Crystal record: Hf4MnFeIr2 (P4/nmm)

This crystal was modelled from Hf2FeIr (Fm-3m) by making a 2 + 2 superlattice of Fe and Mn (001) planes.

Method
PBEsol: plane-wave DFT (VASP), gave the structure
SevenNet-0: machine-learned potential, relaxed for itself

Computing times, on virtual CPUs of a shared AMD EPYC server
Method | k-points | One run
PBEsol (VASP) | 7×7×3 | not given
SevenNet-0 | n/a | 1.9 s on 1 CPU
PBEsol+DMFT (w2dynamics) | 8×8×4 | 18 min on 16 CPUs
One run is the wall time to compute the 16-atom cell from scratch, at fixed geometry with those k-points, plus any analysis of its bands, orbitals and charges, which differs between methods. DMFT's k-points and times are for primitive cells, which can have fewer atoms, and one run covers its bands and all the iterations of its loop.

The formation energy's elemental references include antiferromagnetic fcc Mn. The anisotropy is the energy with the spins across an axis, as a mean over such directions, less that with them along it. Here that axis is the crystal's main axis of symmetry. It is the spin-orbit part alone, with no dipolar or shape energy, for a perfectly ordered crystal at 0 K, from the magnetic force theorem on a finer k-mesh than the one listed (in the first method, 14×14×5). In tests on 17 metals, PBEsol gave the measured sign for 16, but came within a factor of two for only 10. Bulk Hf4MnFeIr2 (2 + 2 superlattice) was computed with parallel spins. At its relaxed geometry under PBEsol, one antiparallel start ends about 20 meV per magnetic atom higher, and no other order was tried.

Structure
The crystal is tetragonal (P4/nmm). Its primitive cell in POSCAR format:
Hf4MnFeIr2
1.0
0 -4.4927 0
-4.4927 0 0
0 0 -12.7432
Mn Fe Hf Ir
2 2 8 4
Direct
0 0 0.0005
0.5 0.5 0.7495
0 0 0.4998
0.5 0.5 0.2502
0 0.5 0.875
0 0.5 0.375
0.5 0 0.1249
0.5 0 0.6251
0.5 0 0.875
0.5 0 0.375
0 0.5 0.1249
0 0.5 0.6251
0.5 0.5 0
0.5 0.5 0.4997
0 0 0.2503
0 0 0.75

Stability
At 0 K, SevenNet-0 finds no imaginary vibration in a supercell of 64 atoms.

Properties
Property | Method and value
Formation energy (eV/atom) | PBEsol gives −0.661, SevenNet-0 gives −0.679
Spin moment per atom (μB) | PBEsol gives 0.11
Volume per atom (Å³) | PBEsol gives 16.08, SevenNet-0 gives 16.71
Magnetocrystalline anisotropy (positive for an easy axis), in meV/atom | PBEsol gives 0.013

It has no band gap in PBEsol. Dynamical mean-field theory (PBEsol+DMFT in w2dynamics; U = 6.6 eV and J = 0.82 eV on Fe d; U = 6 eV and J = 0.76 eV on Mn d) describes the paramagnet at 600 K. Such results depend on U and J. The paramagnet is a metal whose quasiparticles are damped, so its mass enhancement is rough. It has a mass enhancement of 2.0 and unscreened d moments of up to 0.9 μB.